Relaxed structures: CsK2Cl3

In CsK2Cl3, every Cl atom was replaced by F or I. Each began in the structure of CsK2Cl3, and the atoms and the lattice relaxed within its symmetry.

CsK2Cl3 (P-3m1), relaxed in r2SCAN (our DFT code):
{"group": "P-3m1", "cell": {"a": 4.587, "c": 11.431}, "sites": [["Cl", "1b", 0, 0, 0.5], ["Cl", "2d", "1/3", "2/3", 0.8072], ["Cs", "1a", 0, 0, 0], ["K", "2d", "1/3", "2/3", 0.3462]]}

CsK2Cl3 (P-3m1), relaxed in LDA (CP2K):
{"group": "P-3m1", "cell": {"a": 4.462, "c": 10.964}, "sites": [["Cl", "1b", 0, 0, 0.5], ["Cl", "2d", "1/3", "2/3", 0.8073], ["Cs", "1a", 0, 0, 0], ["K", "2d", "1/3", "2/3", 0.3462]]}

CsK2F3 (P-3m1), relaxed in r2SCAN (our DFT code):
{"group": "P-3m1", "cell": {"a": 3.92, "c": 9.638}, "sites": [["Cs", "1a", 0, 0, 0], ["F", "1b", 0, 0, 0.5], ["F", "2d", "1/3", "2/3", 0.8046], ["K", "2d", "1/3", "2/3", 0.3478]]}

CsK2F3 (P-3m1), relaxed in PBEsol (VASP):
{"group": "P-3m1", "cell": {"a": 3.898, "c": 9.63}, "sites": [["Cs", "1a", 0, 0, 0], ["F", "1b", 0, 0, 0.5], ["F", "2d", "1/3", "2/3", 0.8072], ["K", "2d", "1/3", "2/3", 0.3465]]}

CsK2F3 (P-3m1), relaxed in LDA (CP2K):
{"group": "P-3m1", "cell": {"a": 3.817, "c": 9.352}, "sites": [["Cs", "1a", 0, 0, 0], ["F", "1b", 0, 0, 0.5], ["F", "2d", "1/3", "2/3", 0.8046], ["K", "2d", "1/3", "2/3", 0.348]]}

CsK2I3 (P-3m1), relaxed in LDA (CP2K):
{"group": "P-3m1", "cell": {"a": 4.977, "c": 12.253}, "sites": [["Cs", "1a", 0, 0, 0], ["I", "1b", 0, 0, 0.5], ["I", "2d", "1/3", "2/3", 0.8087], ["K", "2d", "1/3", "2/3", 0.3452]]}
